Crystal record: MgSnPAs (R3m)

This crystal was modelled from MgGePAs (R3m; itself made from AlP by substitution) by replacing Ge by Sn.

Method
VASP relaxed the cell in PBEsol, with PBE PAW potentials (Mg, P, As, Sn_d), a 500 eV cutoff, Gaussian smearing of 0.1 eV. A copy was also relaxed with the machine-learned potential PET-MAD-S 1.6.

Computing times, on virtual CPUs of a shared server
Method | k-points | One run
PBEsol (VASP) | 10×10×10 | 2.2 min on 1 CPU
revTPSS (VASP) | 10×10×10 | 7.5 min on 1 CPU
PET-MAD-S 1.6 | n/a | under 1 s on 1 CPU
One run is the wall time to compute the 4-atom cell from scratch, at fixed geometry with those k-points, plus any analysis of its bands, orbitals and charges, which differs between methods.

The density of states is a broadened average over interpolated bands, and can be 20% or more from the value at the Fermi level itself. The orbitals' densities at the program's own Fermi level add up to more than the PBEsol density of states. Two such values in three are over 10% too low, and some by half. The formation energy's elemental references include orthorhombic P.

Properties
Method | Formation energy (eV/atom) | Volume per atom (Å³) | Bulk modulus (GPa) | Density of states at E_F (states/eV per atom)
PBEsol | −0.174 | 26.21 | n/a | 0.14
PET-MAD-S 1.6 | −0.310 | 26.49 | 52 | n/a

It has no band gap in PBEsol.

Stability
At 0 K, PET-MAD-S 1.6 finds no imaginary vibration in a supercell of 16 atoms.

Structure
The crystal is trigonal (R3m). Its primitive cell in POSCAR format:
MgSnPAs
1.0
-2.1049 3.6458 0
2.1049 3.6458 0
-2.1049 -1.2153 -6.8297
Mg P Sn As
1 1 1 1
Direct
0.9941 0.0118 0.0177
0.1215 0.757 0.6355
0.5056 0.9888 0.4833
0.6288 0.7424 0.1136